Relaxed structures: Sc2C

In Sc2C, one C atom in 9 was replaced by B, N or Si. All runs used one cell of 27 atoms, in which the atoms and the lattice relaxed.

Sc2C (P-3m1), relaxed in HSE12 (our DFT code):
{"group": "P-3m1", "cell": {"a": 3.317, "c": 5.636}, "sites": [["C", "1a", 0, 0, 0], ["Sc", "2d", "1/3", "2/3", 0.2181]]}

B substituting for C in Sc2C (P-3m1), 1 in 9, relaxed in r2SCAN (our DFT code):
{"group": "R-3m", "cell": {"a": 10.025, "c": 17.076}, "sites": [["B", "3a", 0, 0, 0], ["C", "6c", 0, 0, 0.3336], ["C", "18f", 0, 0.3363, 0], ["Sc", "18h", 0.1047, 0.5523, 0.5935], ["Sc", "18h", 0.11, 0.555, 0.2615], ["Sc", "18h", 0.111, 0.5555, 0.9286]]}

B substituting for C in Sc2C (P-3m1), 1 in 9, relaxed in PBEsol (our DFT code):
{"group": "R-3m", "cell": {"a": 9.917, "c": 16.95}, "sites": [["B", "3a", 0, 0, 0], ["C", "6c", 0, 0, 0.3336], ["C", "18f", 0, 0.336, 0], ["Sc", "18h", 0.1038, 0.5519, 0.5933], ["Sc", "18h", 0.1099, 0.555, 0.2616], ["Sc", "18h", 0.1111, 0.5555, 0.9284]]}

B substituting for C in Sc2C (P-3m1), 1 in 9, relaxed in HSE06 (our DFT code):
{"group": "R-3m", "cell": {"a": 10.015, "c": 17.043}, "sites": [["B", "3a", 0, 0, 0], ["C", "6c", 0, 0, 0.3337], ["C", "18f", 0, 0.3365, 0], ["Sc", "18h", 0.1051, 0.5526, 0.5935], ["Sc", "18h", 0.11, 0.555, 0.2615], ["Sc", "18h", 0.1109, 0.5555, 0.9286]]}

B substituting for C in Sc2C (P-3m1), 1 in 9, relaxed in HSE12 (our DFT code):
{"group": "R-3m", "cell": {"a": 10.011, "c": 17.013}, "sites": [["B", "3a", 0, 0, 0], ["C", "6c", 0, 0, 0.3337], ["C", "18f", 0, 0.3365, 0], ["Sc", "18h", 0.1053, 0.5527, 0.5933], ["Sc", "18h", 0.11, 0.555, 0.2613], ["Sc", "18h", 0.1109, 0.5554, 0.9285]]}

B substituting for C in Sc2C (P-3m1), 1 in 9, relaxed in LDA (CP2K):
{"group": "R-3m", "cell": {"a": 9.813, "c": 16.768}, "sites": [["B", "3a", 0, 0, 0], ["C", "6c", 0, 0, 0.3335], ["C", "18f", 0, 0.3359, 0], ["Sc", "18h", 0.1039, 0.552, 0.5931], ["Sc", "18h", 0.11, 0.555, 0.2614], ["Sc", "18h", 0.111, 0.5555, 0.9281]]}

N substituting for C in Sc2C (P-3m1), 1 in 9, relaxed in r2SCAN (our DFT code):
{"group": "R-3m", "cell": {"a": 9.931, "c": 16.88}, "sites": [["C", "6c", 0, 0, 0.333], ["C", "18f", 0, 0.3311, 0], ["N", "3a", 0, 0, 0], ["Sc", "18h", 0.1102, 0.2205, 0.9276], ["Sc", "18h", 0.1109, 0.2218, 0.2601], ["Sc", "18h", 0.1111, 0.2221, 0.5937]]}

N substituting for C in Sc2C (P-3m1), 1 in 9, relaxed in PBEsol (our DFT code):
{"group": "R-3m", "cell": {"a": 9.826, "c": 16.774}, "sites": [["C", "6c", 0, 0, 0.3331], ["C", "18f", 0, 0.3313, 0], ["N", "3a", 0, 0, 0], ["Sc", "18h", 0.1101, 0.2201, 0.9277], ["Sc", "18h", 0.1109, 0.2218, 0.2602], ["Sc", "18h", 0.1111, 0.2221, 0.5936]]}

N substituting for C in Sc2C (P-3m1), 1 in 9, relaxed in HSE06 (our DFT code):
{"group": "R-3m", "cell": {"a": 9.917, "c": 16.837}, "sites": [["C", "6c", 0, 0, 0.3329], ["C", "18f", 0, 0.331, 0], ["N", "3a", 0, 0, 0], ["Sc", "18h", 0.1104, 0.2208, 0.9275], ["Sc", "18h", 0.1109, 0.2218, 0.26], ["Sc", "18h", 0.111, 0.2221, 0.5935]]}

N substituting for C in Sc2C (P-3m1), 1 in 9, relaxed in HSE12 (our DFT code):
{"group": "R-3m", "cell": {"a": 9.912, "c": 16.805}, "sites": [["C", "6c", 0, 0, 0.3329], ["C", "18f", 0, 0.3309, 0], ["N", "3a", 0, 0, 0], ["Sc", "18h", 0.1105, 0.2209, 0.9272], ["Sc", "18h", 0.1109, 0.2218, 0.2597], ["Sc", "18h", 0.1111, 0.2221, 0.5933]]}

N substituting for C in Sc2C (P-3m1), 1 in 9, relaxed in LDA (CP2K):
{"group": "R-3m", "cell": {"a": 9.726, "c": 16.616}, "sites": [["C", "6c", 0, 0, 0.3332], ["C", "18f", 0, 0.3313, 0], ["N", "3a", 0, 0, 0], ["Sc", "18h", 0.11, 0.2199, 0.9276], ["Sc", "18h", 0.1109, 0.2218, 0.2601], ["Sc", "18h", 0.1111, 0.2222, 0.5935]]}

Si substituting for C in Sc2C (P-3m1), 1 in 9, relaxed in r2SCAN (our DFT code):
{"group": "R-3m", "cell": {"a": 10.139, "c": 17.11}, "sites": [["C", "6c", 0, 0, 0.334], ["C", "18f", 0, 0.3386, 0], ["Sc", "18h", 0.0849, 0.5424, 0.5905], ["Sc", "18h", 0.1096, 0.5548, 0.2616], ["Sc", "18h", 0.1111, 0.5555, 0.9289], ["Si", "3a", 0, 0, 0]]}

Si substituting for C in Sc2C (P-3m1), 1 in 9, relaxed in PBEsol (our DFT code):
{"group": "R-3m", "cell": {"a": 10.025, "c": 16.969}, "sites": [["C", "6c", 0, 0, 0.3339], ["C", "18f", 0, 0.3383, 0], ["Sc", "18h", 0.0838, 0.5419, 0.5903], ["Sc", "18h", 0.1092, 0.5546, 0.2615], ["Sc", "18h", 0.111, 0.222, 0.262], ["Si", "3a", 0, 0, 0]]}

Si substituting for C in Sc2C (P-3m1), 1 in 9, relaxed in HSE06 (our DFT code):
{"group": "R-3m", "cell": {"a": 10.13, "c": 17.081}, "sites": [["C", "6c", 0, 0, 0.334], ["C", "18f", 0, 0.3384, 0], ["Sc", "18h", 0.0851, 0.5425, 0.5905], ["Sc", "18h", 0.1098, 0.5549, 0.2616], ["Sc", "18h", 0.111, 0.5555, 0.929], ["Si", "3a", 0, 0, 0]]}

Si substituting for C in Sc2C (P-3m1), 1 in 9, relaxed in HSE12 (our DFT code):
{"group": "R-3m", "cell": {"a": 10.127, "c": 17.056}, "sites": [["C", "6c", 0, 0, 0.334], ["C", "18f", 0, 0.3384, 0], ["Sc", "18h", 0.0852, 0.5426, 0.5903], ["Sc", "18h", 0.1101, 0.555, 0.2615], ["Sc", "18h", 0.111, 0.5555, 0.9289], ["Si", "3a", 0, 0, 0]]}

Si substituting for C in Sc2C (P-3m1), 1 in 9, relaxed in LDA (CP2K):
{"group": "R-3m", "cell": {"a": 9.92, "c": 16.785}, "sites": [["C", "6c", 0, 0, 0.3337], ["C", "18f", 0, 0.3383, 0], ["Sc", "18h", 0.0834, 0.5417, 0.5901], ["Sc", "18h", 0.1093, 0.5546, 0.2613], ["Sc", "18h", 0.1111, 0.2222, 0.2616], ["Si", "3a", 0, 0, 0]]}
